Crystal record: SrCaGe (P-62m)

The starting structure is a calculated one from the Open Quantum Materials Database.

How was it computed?
r2SCAN: meta-GGA DFT (our DFT code), gave the structure
HSE06: hybrid DFT (VASP), at the r2SCAN geometry
PBEsol: plane-wave DFT (our DFT code), relaxed for itself
PET-MAD-S 1.6: machine-learned potential, relaxed for itself

Computing times, on virtual CPUs of a shared AMD EPYC server
Method | k-points | One run
r2SCAN (our DFT code) | 4×4×6 | 53 s on 1 CPU
r2SCAN (VASP) | 4×4×6 | not given
PBEsol (our DFT code) | 4×4×6 | 34 s on 1 CPU
r2SCAN+D3(BJ) (our DFT code) | 4×4×6 | 43 s on 1 CPU
MS0 (VASP) | 4×4×6 | not given
HSE03+SOC (our DFT code) | 2×2×3 | 3.1 min on 2 CPUs
HSE06 (VASP) | 2×2×3 | not given
PET-MAD-S 1.6 | n/a | under 1 s on 1 CPU
One run is the wall time to compute the 9-atom cell from scratch, at fixed geometry with those k-points, plus any analysis of its bands, orbitals and charges, which differs between methods. Semilocal runs correct the energies, forces and stresses of HSE03+SOC (our DFT code) and HSE06 (VASP) for a coarse k-mesh, and a single run's time leaves them out.

The HSE06 k-mesh is coarse, which can put its gap about 0.1 eV off.

Where are the atoms?
{"space_group": "P-62m (No. 189)", "abc_angstrom": [8.091, 8.091, 4.863], "angles": [90, 90, 120], "sites": [["Ca", "3g", 0, 0.7426, 0.5], ["Ge", "1a", 0, 0, 0], ["Ge", "2d", 0.3333, 0.6667, 0.5], ["Sr", "3f", 0, 0.4182, 0]]}

What is known of its stability?
At 0 K, PBEsol finds no imaginary vibration at the zone centre.

What does the calculation predict?
Band gap (eV): r2SCAN gives 0.06, HSE06 gives 0.27, PBEsol gives 0.00
Formation energy (eV/atom): r2SCAN gives −0.688, PBEsol gives −0.605, PET-MAD-S 1.6 gives −0.703
Volume per atom (Å³): r2SCAN gives 30.63, PBEsol gives 29.74, PET-MAD-S 1.6 gives 30.50
Bulk modulus (GPa): PBEsol gives 36, PET-MAD-S 1.6 gives 35
Shear modulus (GPa): PBEsol gives 25, PET-MAD-S 1.6 gives 24
Debye temperature from elasticity (K): PBEsol gives 275, PET-MAD-S 1.6 gives 272

The r2SCAN gap is so narrow that the bands may be crossed or inverted.

What has been measured?
A sample of this composition has been made, with a cell that fits Pnma (Liu et al., 2006).